Relaxed structures: Nb6AgPd3

In Nb6AgPd3, every Ag atom was replaced by Mg or Au. Each began in the structure of Nb6AgPd3, and the atoms and the lattice relaxed within its symmetry.

Nb6AgPd3 (Amm2), relaxed in optB88-vdW (VASP):
{"group": "Amm2", "cell": {"a": 4.706, "b": 4.706, "c": 15.47}, "sites": [["Ag", "2b", 0.5, 0, 0.7047], ["Nb", "2a", 0, 0, 0.395], ["Nb", "2a", 0, 0, 0.6005], ["Nb", "2a", 0, 0, 0.9987], ["Nb", "2b", 0.5, 0, 0.1005], ["Nb", "2b", 0.5, 0, 0.5014], ["Nb", "2b", 0.5, 0, 0.898], ["Pd", "2a", 0, 0, 0.1966], ["Pd", "2a", 0, 0, 0.8016], ["Pd", "2b", 0.5, 0, 0.303]]}

Nb6AgPd3 (Amm2), relaxed in MS0 (VASP):
{"group": "Amm2", "cell": {"a": 4.677, "b": 4.675, "c": 15.323}, "sites": [["Ag", "2b", 0.5, 0, 0.295], ["Nb", "2a", 0, 0, 0.0013], ["Nb", "2a", 0, 0, 0.3973], ["Nb", "2a", 0, 0, 0.6073], ["Nb", "2b", 0.5, 0, 0.1041], ["Nb", "2b", 0.5, 0, 0.4984], ["Nb", "2b", 0.5, 0, 0.8974], ["Pd", "2a", 0, 0, 0.1988], ["Pd", "2a", 0, 0, 0.8031], ["Pd", "2b", 0.5, 0, 0.6973]]}

Nb6MgPd3 (Amm2), relaxed in PBEsol (our DFT code):
{"group": "Amm2", "cell": {"a": 4.644, "b": 4.647, "c": 15.457}, "sites": [["Mg", "2b", 0.5, 0, 0.7119], ["Nb", "2a", 0, 0, 0.393], ["Nb", "2a", 0, 0, 0.5989], ["Nb", "2a", 0, 0, 0.9981], ["Nb", "2b", 0.5, 0, 0.0984], ["Nb", "2b", 0.5, 0, 0.502], ["Nb", "2b", 0.5, 0, 0.9021], ["Pd", "2a", 0, 0, 0.1956], ["Pd", "2a", 0, 0, 0.7989], ["Pd", "2b", 0.5, 0, 0.301]]}

Nb6MgPd3 (Amm2), relaxed in r2SCAN+SOC (our DFT code):
{"group": "Amm2", "cell": {"a": 4.676, "b": 4.68, "c": 15.615}, "sites": [["Mg", "2b", 0.5, 0, 0.7124], ["Nb", "2a", 0, 0, 0.3927], ["Nb", "2a", 0, 0, 0.5991], ["Nb", "2a", 0, 0, 0.9978], ["Nb", "2b", 0.5, 0, 0.0987], ["Nb", "2b", 0.5, 0, 0.5025], ["Nb", "2b", 0.5, 0, 0.9019], ["Pd", "2a", 0, 0, 0.195], ["Pd", "2a", 0, 0, 0.7988], ["Pd", "2b", 0.5, 0, 0.3012]]}

Nb6MgPd3 (Amm2), relaxed in HSE06 (our DFT code):
{"group": "Amm2", "cell": {"a": 4.658, "b": 4.661, "c": 15.628}, "sites": [["Mg", "2b", 0.5, 0, 0.7125], ["Nb", "2a", 0, 0, 0.3931], ["Nb", "2a", 0, 0, 0.5987], ["Nb", "2a", 0, 0, 0.9976], ["Nb", "2b", 0.5, 0, 0.0982], ["Nb", "2b", 0.5, 0, 0.5028], ["Nb", "2b", 0.5, 0, 0.902], ["Pd", "2a", 0, 0, 0.1942], ["Pd", "2a", 0, 0, 0.7992], ["Pd", "2b", 0.5, 0, 0.3017]]}

Nb6Pd3Au (Amm2), relaxed in PBEsol (our DFT code):
{"group": "Amm2", "cell": {"a": 4.674, "b": 4.673, "c": 15.2}, "sites": [["Au", "2b", 0.5, 0, 0.2976], ["Nb", "2a", 0, 0, 0.0005], ["Nb", "2a", 0, 0, 0.3968], ["Nb", "2a", 0, 0, 0.6055], ["Nb", "2b", 0.5, 0, 0.1047], ["Nb", "2b", 0.5, 0, 0.4997], ["Nb", "2b", 0.5, 0, 0.8968], ["Pd", "2a", 0, 0, 0.1985], ["Pd", "2a", 0, 0, 0.8019], ["Pd", "2b", 0.5, 0, 0.6978]]}

Nb6Pd3Au (Amm2), relaxed in optB88-vdW (VASP):
{"group": "Amm2", "cell": {"a": 4.721, "b": 4.722, "c": 15.401}, "sites": [["Au", "2b", 0.5, 0, 0.7019], ["Nb", "2a", 0, 0, 0.3954], ["Nb", "2a", 0, 0, 0.6019], ["Nb", "2a", 0, 0, 0.9995], ["Nb", "2b", 0.5, 0, 0.1019], ["Nb", "2b", 0.5, 0, 0.5003], ["Nb", "2b", 0.5, 0, 0.8962], ["Pd", "2a", 0, 0, 0.1974], ["Pd", "2a", 0, 0, 0.8023], ["Pd", "2b", 0.5, 0, 0.3032]]}

Nb6Pd3Au (Amm2), relaxed in MS0 (VASP):
{"group": "Amm2", "cell": {"a": 4.693, "b": 4.69, "c": 15.218}, "sites": [["Au", "2b", 0.5, 0, 0.2974], ["Nb", "2a", 0, 0, 0.0007], ["Nb", "2a", 0, 0, 0.3951], ["Nb", "2a", 0, 0, 0.6069], ["Nb", "2b", 0.5, 0, 0.1063], ["Nb", "2b", 0.5, 0, 0.4992], ["Nb", "2b", 0.5, 0, 0.8953], ["Pd", "2a", 0, 0, 0.1989], ["Pd", "2a", 0, 0, 0.8022], ["Pd", "2b", 0.5, 0, 0.6979]]}

Nb6Pd3Au (Amm2), relaxed in r2SCAN+SOC (our DFT code):
{"group": "Amm2", "cell": {"a": 4.702, "b": 4.702, "c": 15.376}, "sites": [["Au", "2b", 0.5, 0, 0.2978], ["Nb", "2a", 0, 0, 0.0006], ["Nb", "2a", 0, 0, 0.3964], ["Nb", "2a", 0, 0, 0.6057], ["Nb", "2b", 0.5, 0, 0.1053], ["Nb", "2b", 0.5, 0, 0.4996], ["Nb", "2b", 0.5, 0, 0.8964], ["Pd", "2a", 0, 0, 0.1984], ["Pd", "2a", 0, 0, 0.8023], ["Pd", "2b", 0.5, 0, 0.6976]]}

Nb6Pd3Au (Amm2), relaxed in HSE06 (our DFT code):
{"group": "Amm2", "cell": {"a": 4.675, "b": 4.672, "c": 15.447}, "sites": [["Au", "2b", 0.5, 0, 0.2976], ["Nb", "2a", 0, 0, 0.001], ["Nb", "2a", 0, 0, 0.3972], ["Nb", "2a", 0, 0, 0.6052], ["Nb", "2b", 0.5, 0, 0.1048], ["Nb", "2b", 0.5, 0, 0.4992], ["Nb", "2b", 0.5, 0, 0.8973], ["Pd", "2a", 0, 0, 0.1978], ["Pd", "2a", 0, 0, 0.8032], ["Pd", "2b", 0.5, 0, 0.6966]]}
